Relaxed structures: HfReSi

One point defect at a time was put into HfReSi: Si vacancy (9-fold site); Hf vacancy; Hf-on-Re antisite. The perfect cell has 27 atoms. Its lattice was held, and the atoms relaxed.

HfReSi (P31m), relaxed in r2SCAN:
{"group": "P31m", "cell": {"a": 6.935, "c": 3.383}, "sites": [["Hf", "3c", 0, 0.4027, 0.5], ["Re", "3c", 0, 0.7444, 0], ["Si", "1a", 0, 0, 0.4999], ["Si", "2b", "1/3", "2/3", 0.0001]]}

HfReSi (P31m), relaxed in PBEsol:
{"group": "P31m", "cell": {"a": 6.907, "c": 3.366}, "sites": [["Hf", "3c", 0, 0.597, 0.5], ["Re", "3c", 0, 0.2559, 0], ["Si", "1a", 0, 0, 0.5001], ["Si", "2b", "1/3", "2/3", 0.9999]]}

A neutral Si vacancy (9-fold site) in HfReSi (P31m), 27-atom cell, relaxed in r2SCAN:
{"group": "R3", "cell": {"a": 12.011, "c": 10.15}, "sites": [["Hf", "9b", 0.1973, 0.4655, 0.4966], ["Hf", "9b", 0.1995, 0.0661, 0.1658], ["Hf", "9b", 0.1996, 0.0658, 0.5046], ["Re", "9b", 0.0827, 0.5782, 0.3328], ["Re", "9b", 0.0846, 0.8372, 0.3338], ["Re", "9b", 0.0858, 0.5807, 0.6665], ["Si", "3a", 0, 0, 0.3338], ["Si", "3a", 0, 0, 0.9993], ["Si", "9b", 0.0003, 0.667, 0.8333], ["Si", "9b", 0.0029, 0.3346, 0.0001]]}

A neutral Si vacancy (9-fold site) in HfReSi (P31m), 27-atom cell, relaxed in PBEsol:
{"group": "R3", "cell": {"a": 11.964, "c": 10.099}, "sites": [["Hf", "9b", 0.198, 0.0653, 0.8381], ["Hf", "9b", 0.1986, 0.4675, 0.8292], ["Hf", "9b", 0.1995, 0.0659, 0.4993], ["Re", "9b", 0.0824, 0.578, 0.6663], ["Re", "9b", 0.0848, 0.8376, 0.667], ["Re", "9b", 0.0858, 0.5804, 0.0001], ["Si", "3a", 0, 0, 0.333], ["Si", "3a", 0, 0, 0.6669], ["Si", "9b", 0.0002, 0.6668, 0.1667], ["Si", "9b", 0.0025, 0.3343, 0.3333]]}

A neutral Hf vacancy in HfReSi (P31m), 27-atom cell, relaxed in r2SCAN:
26
Lattice="-3.4673 -6.0056 3.3834 6.9347 0 3.3834 -3.4673 6.0056 3.3834" pbc="T T T"
Si -0.001 -0.003 1.693
Re -0.889 -1.539 3.39
Re 1.788 -0.002 3.395
Re -0.896 1.547 3.395
Si 3.448 2.006 3.385
Si 0.013 3.989 3.385
Si 3.561 -2.071 3.528
Si -3.575 2.048 3.528
Hf -2.087 -3.614 5.041
Hf 1.331 -2.452 5.046
Hf -2.789 -0.073 5.046
Si -0.001 -0.001 5.079
Hf 4.164 0.074 5.101
Hf 1.392 2.411 5.108
Hf -2.018 3.643 5.101
Si 3.521 -2.098 6.62
Si -3.578 2 6.62
Re 1.802 -0.031 6.748
Re -0.928 1.546 6.748
Re 2.593 4.491 6.73
Re 2.561 -4.45 6.777
Re -0.885 -1.533 6.793
Re -5.134 -0.008 6.777
Hf 1.386 -2.404 8.461
Hf -2.775 -0.002 8.461
Si 0.063 0.11 8.453

A neutral Hf vacancy in HfReSi (P31m), 27-atom cell, relaxed in PBEsol:
26
Lattice="-3.4537 -5.982 3.3665 6.9074 0 3.3665 -3.4537 5.982 3.3665" pbc="T T T"
Si 0.001 0.002 1.684
Re -0.885 -1.532 3.366
Re 1.783 0 3.379
Re -0.892 1.544 3.379
Si 3.431 1.999 3.368
Si 0.016 3.971 3.368
Si 3.548 -2.063 3.521
Si -3.56 2.041 3.521
Hf -2.074 -3.593 5.013
Hf 1.325 -2.448 5.019
Hf -2.782 -0.076 5.019
Si -0.002 -0.003 5.055
Hf 4.142 0.078 5.077
Hf 1.389 2.405 5.086
Hf -2.003 3.626 5.077
Si 3.51 -2.091 6.574
Si -3.566 1.994 6.574
Re 2.547 -4.432 6.74
Re -5.112 -0.01 6.74
Re 1.796 -0.033 6.716
Re -0.926 1.539 6.716
Re 2.583 4.474 6.702
Re -0.883 -1.529 6.764
Hf 1.386 -2.401 8.419
Hf -2.772 0 8.419
Si 0.061 0.106 8.411

A neutral Hf-on-Re antisite in HfReSi (P31m), 27-atom cell, relaxed in r2SCAN:
27
Lattice="-3.4673 -6.0056 3.3834 6.9347 0 3.3834 -3.4673 6.0056 3.3834" pbc="T T T"
Si 0.027 0.047 1.613
Hf -0.887 -1.536 3.386
Re 1.762 -0.002 3.377
Re -0.883 1.525 3.377
Si 3.452 2.008 3.383
Si 0.013 3.994 3.383
Hf -2.091 -3.622 5.094
Hf 1.415 -2.421 5.1
Hf -2.804 0.015 5.1
Hf 4.111 0.023 5.054
Si 0.035 0.061 5.136
Hf 1.402 2.428 5.078
Hf -2.035 3.572 5.054
Re 2.554 -4.464 6.742
Re -0.879 -1.523 6.749
Re -5.143 -0.02 6.742
Si 3.429 -1.998 6.774
Re 1.772 0.016 6.796
Re -0.872 1.543 6.796
Si -3.444 1.971 6.774
Si 3.468 2.003 6.763
Si 0.001 4.005 6.763
Re 2.581 4.47 6.781
Hf 1.381 2.392 8.438
Hf 1.365 -2.426 8.456
Hf -2.783 -0.031 8.456
Si -0.009 -0.016 8.471

A neutral Hf-on-Re antisite in HfReSi (P31m), 27-atom cell, relaxed in PBEsol:
27
Lattice="-3.4537 -5.982 3.3665 6.9074 0 3.3665 -3.4537 5.982 3.3665" pbc="T T T"
Si 0.026 0.044 1.614
Hf -0.888 -1.537 3.367
Re 1.763 0.003 3.361
Re -0.879 1.528 3.361
Hf 4.095 0.02 5.03
Hf -2.03 3.556 5.03
Hf -2.081 -3.604 5.068
Hf 1.406 -2.412 5.071
Hf -2.792 0.011 5.071
Si 0.033 0.056 5.101
Hf 1.397 2.42 5.052
Re 2.543 -4.445 6.71
Si -0.012 -3.979 6.732
Si -3.44 -2 6.732
Si 3.409 -1.992 6.739
Re -0.876 -1.518 6.715
Re -5.121 -0.02 6.71
Si -3.43 1.956 6.739
Si 3.453 1.995 6.731
Si 0.001 3.988 6.731
Re 2.57 4.451 6.748
Re 1.767 0.016 6.76
Re -0.869 1.538 6.76
Hf 1.362 -2.417 8.416
Hf -2.774 -0.029 8.416
Si -0.009 -0.016 8.43
Hf 1.377 2.385 8.398
